TiTaCo2Al4 (P4mm)

The starting structure is that of TiTaAl6 (P4/mmm), with 1/3 of the Al replaced by Co in one ordered arrangement.

Method
The geometry is from r2SCAN (our DFT code, 500 eV cutoff) under symmetry constraints. Values from PBEsol (our DFT code), the machine-learned potential PET-OMat-S and the hybrid HSE06 (our DFT code) follow a separate relaxation.

Computing times, on virtual CPUs of a shared AMD EPYC server
Method | k-points | One run
r2SCAN (our DFT code) | 9×9×5 | 48 s on 1 CPU
r2SCAN (VASP) | 9×9×5 | not given
PBEsol (our DFT code) | 9×9×5 | 24 s on 1 CPU
SCAN+rVV10 (VASP) | 9×9×5 | not given
r2SCAN (our DFT code, second run) | 9×9×5 | 32 s on 1 CPU
HSE06 (our DFT code) | 9×9×5 | 52 s on 6 CPUs
HISS (our DFT code) | 9×9×5 | 52 s on 6 CPUs
PET-OMat-S | n/a | under 1 s on 1 CPU
PBEsol+DMFT (w2dynamics) | 10×10×6 | not given
One run is the wall time to compute the 8-atom cell from scratch, at fixed geometry with those k-points, plus any analysis of its bands, orbitals and charges, which differs between methods. DMFT's k-points and times are for primitive cells, which can have fewer atoms, and one run covers its bands and all the iterations of its loop.

The properties listed below are for a state with no moment on Co. HSE06 tends to make a metal's bands too wide and its moments too large, so a GGA is often nearer to measurement. The density of states is a broadened average over interpolated bands, and can be 20% or more from the value at the Fermi level itself.

Structure
The crystal is tetragonal (P4mm). Its primitive cell in extended XYZ format, in Å:
8
Lattice="3.8303 0 0 0 3.8303 0 0 0 7.8421" pbc="T T T"
Al 1.915 1.915 0.395
Al 0 0 3.551
Al 1.915 0 5.876
Al 0 1.915 5.876
Ti 1.915 1.915 3.656
Co 0 1.915 1.978
Co 1.915 0 1.978
Ta 0 0 0.217

Properties
Formation energy (eV/atom): r2SCAN gives −0.296, PBEsol gives −0.337, PET-OMat-S gives −0.343, HSE06 gives −0.225
Bulk modulus (GPa): PBEsol gives 140, PET-OMat-S gives 126, HSE06 gives 143
Density of states within 0.4 eV of E_F (states/eV per atom): r2SCAN gives 0.62, PBEsol gives 0.70, HSE06 gives 0.41
Shear modulus (GPa): PBEsol gives 80, PET-OMat-S gives 74, HSE06 gives 89

Stability
At 0 K, PBEsol finds no imaginary vibration at the zone centre.